Relaxed structures: B5N3P2

In B5N3P2, one B atom in 35 (next to 4 N) was replaced by Si, Zn or Ga. All runs used one cell of 70 atoms, in which the atoms and the lattice relaxed.

B5N3P2 (Imm2), relaxed in r2SCAN+rVV10:
{"group": "Imm2", "cell": {"a": 2.832, "b": 14.321, "c": 3.944}, "sites": [["B", "2b", 0, 0.5, 0.9854], ["B", "4d", 0, 0.0845, 0.9712], ["B", "4d", 0, 0.3191, 0.0491], ["N", "2a", 0, 0, 0.2351], ["N", "4d", 0, 0.4147, 0.2408], ["P", "4d", 0, 0.1959, 0.2536]]}

Si substituting for B (next to 4 N) in B5N3P2 (Imm2), 1 in 35, relaxed in r2SCAN:
70
Lattice="-2.8477 0 -7.8918 -4.2713 7.2314 1.9728 4.2713 7.2314 -1.9728" pbc="T T T"
N 1.499 7.231 -9.001
Si -0.001 7.231 -8.014
B -2.849 4.621 -7.696
B 0 4.574 -7.696
B -2.849 9.842 -7.696
B 0 9.889 -7.696
P -2.843 2.831 -6.901
N -0.002 5.916 -6.871
N -2.862 6.003 -6.937
N -2.862 8.46 -6.937
N -0.002 8.546 -6.871
P -2.843 11.631 -6.901
B -4.276 6.014 -6.023
B -1.463 6 -5.992
B 1.466 5.999 -5.991
B -4.276 8.449 -6.023
B -1.463 8.463 -5.992
B 1.466 8.463 -5.991
B -1.426 2.611 -5.724
B -1.426 11.851 -5.724
N -1.412 1.23 -4.965
N -4.268 7.231 -4.981
N -1.432 7.231 -4.983
N 1.435 7.231 -4.989
N -1.412 13.233 -4.965
P -4.272 4.421 -4.917
P -1.438 4.393 -4.915
P -4.272 10.042 -4.917
P -1.438 10.07 -4.915
B -5.624 7.231 -3.988
B -2.838 7.231 -3.986
B -0.006 7.231 -4.002
B 2.854 7.231 -4.003
B -0.006 4.616 -3.763
B -0.006 9.847 -3.763
B -2.85 4.616 -3.741
B -2.85 9.847 -3.741
P 0.001 2.83 -2.954
N -2.842 6.001 -2.989
N -0.007 5.996 -3.009
N 2.85 5.998 -3.008
N -2.842 8.462 -2.989
N -0.007 8.467 -3.009
N 2.85 8.465 -3.008
P 0.001 11.633 -2.954
P -2.84 2.837 -2.936
P -2.84 11.626 -2.936
B -4.258 6.013 -2.074
B -1.43 6.01 -2.081
B 1.389 5.989 -2.125
B -4.258 8.45 -2.074
B -1.43 8.453 -2.081
B 1.389 8.474 -2.125
B -1.416 2.622 -1.777
B -1.416 11.84 -1.777
N 1.345 7.231 -1.111
P -1.418 4.404 -0.976
P 1.418 4.401 -0.981
N -4.264 7.231 -1.044
N -1.433 7.231 -1.038
P -1.418 10.059 -0.976
P 1.418 10.062 -0.981
B 0.032 1.242 -0.151
B 0.032 13.22 -0.151
B -2.856 7.231 -0.063
B -0.076 7.231 -0.045
B -2.844 4.613 0.184
B -2.844 9.85 0.184
N -2.847 5.995 0.939
N -2.847 8.468 0.939

Si substituting for B (next to 4 N) in B5N3P2 (Imm2), 1 in 35, relaxed in PBEsol:
70
Lattice="-2.8297 0 -7.8518 -4.2445 7.2292 1.9629 4.2445 7.2292 -1.9629" pbc="T T T"
N 1.509 7.229 -8.953
Si -0.001 7.229 -7.977
B -2.83 4.627 -7.645
B 0 4.581 -7.645
B -2.83 9.831 -7.645
B 0 9.877 -7.645
P -2.825 2.833 -6.872
N -2.84 6.006 -6.901
N -2.84 8.452 -6.901
P -2.825 11.626 -6.872
N -0.001 5.915 -6.823
N -0.001 8.544 -6.823
B -4.246 6.017 -6.002
B -1.453 6.002 -5.967
B 1.455 6.001 -5.966
B -4.246 8.441 -6.002
B -1.453 8.456 -5.967
B 1.455 8.457 -5.966
B -1.418 2.601 -5.684
B -1.418 11.857 -5.684
N -4.235 7.229 -4.954
N -1.422 7.229 -4.954
N 1.424 7.229 -4.956
N -1.405 1.224 -4.938
P -4.244 4.418 -4.898
P -1.431 4.386 -4.895
P -4.244 10.041 -4.898
P -1.431 10.072 -4.895
N -1.405 13.234 -4.938
B -5.594 7.229 -3.981
B -2.823 7.229 -3.979
B -0.008 7.229 -3.993
B 2.836 7.229 -3.991
B -2.833 4.622 -3.709
B -0.008 4.621 -3.733
B -2.833 9.836 -3.709
B -0.008 9.837 -3.733
N -2.827 6.004 -2.972
N -0.011 5.999 -2.993
N 2.832 6.003 -2.986
N -2.827 8.454 -2.972
N -0.011 8.46 -2.993
N 2.832 8.455 -2.986
P -2.821 2.84 -2.922
P 0 2.831 -2.944
P -2.821 11.619 -2.922
P 0 11.627 -2.944
B -4.234 6.016 -2.072
B -1.422 6.014 -2.079
B 1.379 5.991 -2.121
B -4.234 8.442 -2.072
B -1.422 8.445 -2.079
B 1.379 8.467 -2.121
B -1.405 2.613 -1.752
B -1.405 11.846 -1.752
N 1.319 7.229 -1.103
P -1.407 4.399 -0.978
P 1.41 4.397 -0.981
N -4.24 7.229 -1.033
N -1.428 7.229 -1.032
P -1.407 10.059 -0.978
P 1.41 10.062 -0.981
B 0.034 1.237 -0.157
B 0.034 13.221 -0.157
B -2.835 7.229 -0.074
B -0.068 7.229 -0.059
B -2.825 4.619 0.194
B -2.825 9.839 0.194
N -2.824 5.998 0.934
N -2.824 8.461 0.934

Si substituting for B (next to 4 N) in B5N3P2 (Imm2), 1 in 35, relaxed in r2SCAN+rVV10:
70
Lattice="-2.8437 0 -7.882 -4.2653 7.227 1.9704 4.2653 7.227 -1.9704" pbc="T T T"
N 1.499 7.227 -8.988
Si -0.001 7.227 -8.003
B -2.844 4.619 -7.685
B 0 4.572 -7.686
B -2.844 9.836 -7.685
B 0 9.882 -7.686
P -2.839 2.83 -6.893
N -0.001 5.913 -6.861
N -2.857 6 -6.929
N -2.857 8.454 -6.929
N -0.001 8.541 -6.861
P -2.839 11.624 -6.893
B -4.27 6.01 -6.017
B -1.46 5.996 -5.985
B 1.463 5.996 -5.985
B -4.27 8.444 -6.017
B -1.46 8.458 -5.985
B 1.463 8.458 -5.985
B -1.424 2.609 -5.716
B -1.424 11.845 -5.716
N -1.411 1.228 -4.959
N -4.261 7.227 -4.974
N -1.43 7.227 -4.976
N 1.433 7.227 -4.981
N -1.411 13.226 -4.959
P -4.265 4.418 -4.912
P -1.436 4.39 -4.909
P -4.265 10.036 -4.912
P -1.436 10.064 -4.909
B -5.618 7.227 -3.985
B -2.835 7.227 -3.984
B -0.006 7.227 -3.999
B 2.85 7.227 -4
B -0.006 4.613 -3.758
B -0.006 9.841 -3.758
B -2.846 4.614 -3.735
B -2.846 9.84 -3.735
P 0.001 2.828 -2.951
N -2.839 5.998 -2.985
N -0.007 5.993 -3.005
N 2.846 5.995 -3.003
N -2.839 8.456 -2.985
N -0.007 8.461 -3.005
N 2.846 8.459 -3.003
P 0.001 11.626 -2.951
P -2.836 2.835 -2.932
P -2.836 11.619 -2.932
B -4.252 6.009 -2.073
B -1.428 6.007 -2.079
B 1.387 5.985 -2.123
B -4.252 8.445 -2.073
B -1.428 8.448 -2.079
B 1.387 8.469 -2.123
B -1.414 2.62 -1.773
B -1.414 11.834 -1.773
N 1.342 7.227 -1.108
P -1.416 4.401 -0.976
P 1.416 4.398 -0.981
N -4.259 7.227 -1.041
N -1.432 7.227 -1.036
P -1.416 10.053 -0.976
P 1.416 10.056 -0.981
B 0.033 1.242 -0.151
B 0.033 13.212 -0.151
B -2.851 7.227 -0.065
B -0.074 7.227 -0.047
B -2.84 4.611 0.185
B -2.84 9.843 0.185
N -2.842 5.992 0.938
N -2.842 8.462 0.938

Zn substituting for B (next to 4 N) in B5N3P2 (Imm2), 1 in 35, relaxed in r2SCAN:
70
Lattice="-2.8327 0 -8.0052 -4.2531 7.1878 2.0027 4.2531 7.1878 -2.0027" pbc="T T T"
N 1.674 7.188 -9.204
Zn 0.009 7.188 -8.196
B -2.828 4.582 -7.79
B 0.004 4.564 -7.752
B -2.828 9.794 -7.79
B 0.004 9.812 -7.752
N -2.824 5.957 -7.057
N -2.824 8.419 -7.057
P -2.837 2.799 -6.995
P -2.837 11.576 -6.995
N 0.002 5.785 -6.839
N 0.002 8.59 -6.839
B -1.385 5.941 -6.076
B 1.383 5.945 -6.065
B -4.201 5.98 -6.134
B -4.201 8.395 -6.134
B -1.385 8.435 -6.076
B 1.383 8.431 -6.065
B -1.42 2.587 -5.798
B -1.42 11.788 -5.798
N -4.183 7.188 -5.079
N -1.405 7.188 -5.052
N -1.408 1.226 -5.05
P -1.452 4.342 -4.974
P -4.25 4.399 -4.997
N 1.399 7.188 -5.048
P -4.25 9.977 -4.997
P -1.452 10.034 -4.974
N -1.408 13.15 -5.05
B -5.63 7.188 -4.105
B -2.82 7.188 -4.078
B -0.03 7.188 -4.076
B 2.819 7.188 -4.052
B -2.848 4.574 -3.77
B -0.023 4.574 -3.804
B -2.848 9.802 -3.77
B -0.023 9.801 -3.804
N -0.046 5.942 -3.07
N -0.046 8.433 -3.07
P -0.003 2.812 -2.99
N -2.839 5.957 -3.041
N 2.836 5.97 -3.046
N -2.839 8.419 -3.041
N 2.836 8.406 -3.046
P -0.003 11.564 -2.99
P -2.819 2.829 -2.944
P -2.819 11.547 -2.944
B -4.27 5.979 -2.121
B -1.448 5.969 -2.129
B 1.316 5.98 -2.14
B -4.27 8.397 -2.121
B -1.448 8.407 -2.129
B 1.316 8.396 -2.14
B -1.401 2.595 -1.766
B -1.401 11.78 -1.766
N 1.174 7.188 -1.197
N -4.262 7.188 -1.074
N -1.468 7.188 -1.08
P -1.399 4.363 -0.994
P 1.423 4.381 -0.987
P -1.399 10.012 -0.994
P 1.423 9.995 -0.987
B 0.103 1.204 -0.145
B -2.822 7.188 -0.097
B -0.026 7.188 -0.112
B 0.103 13.171 -0.145
B -2.816 4.572 0.19
B -2.816 9.804 0.19
N -2.797 5.944 0.92
N -2.797 8.432 0.92

Zn substituting for B (next to 4 N) in B5N3P2 (Imm2), 1 in 35, relaxed in PBEsol:
70
Lattice="-2.8134 0 -7.9681 -4.2228 7.187 1.993 4.2228 7.187 -1.993" pbc="T T T"
N 1.658 7.187 -9.159
Zn 0.008 7.187 -8.151
B -2.807 4.59 -7.742
B 0.003 4.569 -7.706
B -2.807 9.784 -7.742
B 0.003 9.805 -7.706
P -2.821 2.802 -6.97
N -2.803 5.963 -7.02
N -2.803 8.411 -7.02
P -2.821 11.572 -6.97
N 0.002 5.788 -6.8
N 0.002 8.586 -6.8
B -1.389 5.947 -6.054
B -4.18 5.985 -6.113
B -4.18 8.389 -6.113
B -1.389 8.427 -6.054
B 1.388 5.95 -6.044
B 1.388 8.424 -6.044
B -1.414 2.58 -5.76
B -1.414 11.794 -5.76
N -1.403 1.22 -5.021
P -1.447 4.339 -4.958
P -4.222 4.397 -4.978
N -4.161 7.187 -5.049
N -1.402 7.187 -5.025
N 1.396 7.187 -5.019
P -4.222 9.977 -4.978
P -1.447 10.035 -4.958
N -1.403 13.154 -5.021
B -5.588 7.187 -4.095
B -2.801 7.187 -4.065
B -0.026 7.187 -4.066
B 2.802 7.187 -4.046
B -0.024 4.583 -3.779
B -0.024 9.791 -3.779
B -2.831 4.581 -3.739
B -2.831 9.793 -3.739
N -0.045 5.948 -3.056
N -0.045 8.426 -3.056
P -0.002 2.816 -2.983
N -2.822 5.963 -3.023
N 2.817 5.974 -3.026
N -2.822 8.411 -3.023
N 2.817 8.4 -3.026
P -0.002 11.558 -2.983
P -2.796 2.832 -2.934
P -2.796 11.542 -2.934
B -4.237 5.982 -2.117
B -1.433 5.974 -2.126
B 1.32 5.982 -2.14
B -4.237 8.392 -2.117
B -1.433 8.4 -2.126
B 1.32 8.392 -2.14
B -1.387 2.59 -1.745
B -1.387 11.784 -1.745
N 1.168 7.187 -1.191
N -4.232 7.187 -1.06
N -1.454 7.187 -1.071
P -1.385 4.362 -0.996
P 1.416 4.378 -0.989
P -1.385 10.012 -0.996
P 1.416 9.996 -0.989
B 0.089 1.201 -0.153
B 0.089 13.173 -0.153
B -2.806 7.187 -0.103
B -0.03 7.187 -0.119
B -2.794 4.578 0.198
B -2.794 9.796 0.198
N -2.777 5.948 0.917
N -2.777 8.426 0.917

Zn substituting for B (next to 4 N) in B5N3P2 (Imm2), 1 in 35, relaxed in r2SCAN+rVV10:
70
Lattice="-2.8286 0 -7.996 -4.2465 7.1831 2.0003 4.2465 7.1831 -2.0003" pbc="T T T"
N 1.67 7.183 -9.192
Zn 0.009 7.183 -8.186
B -2.824 4.579 -7.779
B -2.824 9.787 -7.779
B 0.004 4.562 -7.742
B 0.004 9.804 -7.742
P -2.833 2.798 -6.988
N -2.82 5.954 -7.048
N -2.82 8.413 -7.048
P -2.833 11.569 -6.988
N 0.002 5.783 -6.831
N 0.002 8.583 -6.831
B -1.386 5.937 -6.07
B 1.383 5.941 -6.059
B -4.196 5.976 -6.128
B -4.196 8.39 -6.128
B -1.386 8.429 -6.07
B 1.383 8.425 -6.059
B -1.418 2.585 -5.79
B -1.418 11.781 -5.79
N -4.178 7.183 -5.071
N -1.407 1.224 -5.043
P -1.45 4.339 -4.97
P -4.244 4.396 -4.992
N -1.405 7.183 -5.046
N 1.398 7.183 -5.04
P -4.244 9.97 -4.992
P -1.45 10.027 -4.97
N -1.407 13.142 -5.043
B -5.621 7.183 -4.102
B -2.816 7.183 -4.074
B -0.029 7.183 -4.073
B 2.815 7.183 -4.05
B -2.844 4.571 -3.765
B -0.023 4.572 -3.799
B -2.844 9.795 -3.765
B -0.023 9.794 -3.799
N -0.046 5.939 -3.066
N -0.046 8.427 -3.066
P -0.003 2.81 -2.987
N -2.836 5.954 -3.037
N 2.832 5.966 -3.041
N -2.836 8.412 -3.037
N 2.832 8.4 -3.041
P -0.003 11.556 -2.987
P -2.814 2.827 -2.942
P -2.814 11.539 -2.942
B -4.263 5.975 -2.119
B -1.445 5.965 -2.127
B 1.317 5.976 -2.138
B -4.263 8.391 -2.119
B -1.445 8.401 -2.127
B 1.317 8.391 -2.138
B -1.398 2.594 -1.763
B -1.398 11.772 -1.763
N 1.173 7.183 -1.195
N -4.255 7.183 -1.07
N -1.465 7.183 -1.078
P -1.396 4.361 -0.994
P 1.422 4.378 -0.986
P -1.396 10.006 -0.994
P 1.422 9.988 -0.986
B 0.101 1.204 -0.145
B -2.818 7.183 -0.098
B -0.027 7.183 -0.113
B 0.101 13.163 -0.145
B -2.811 4.569 0.191
B -2.811 9.797 0.191
N -2.793 5.94 0.919
N -2.793 8.426 0.919
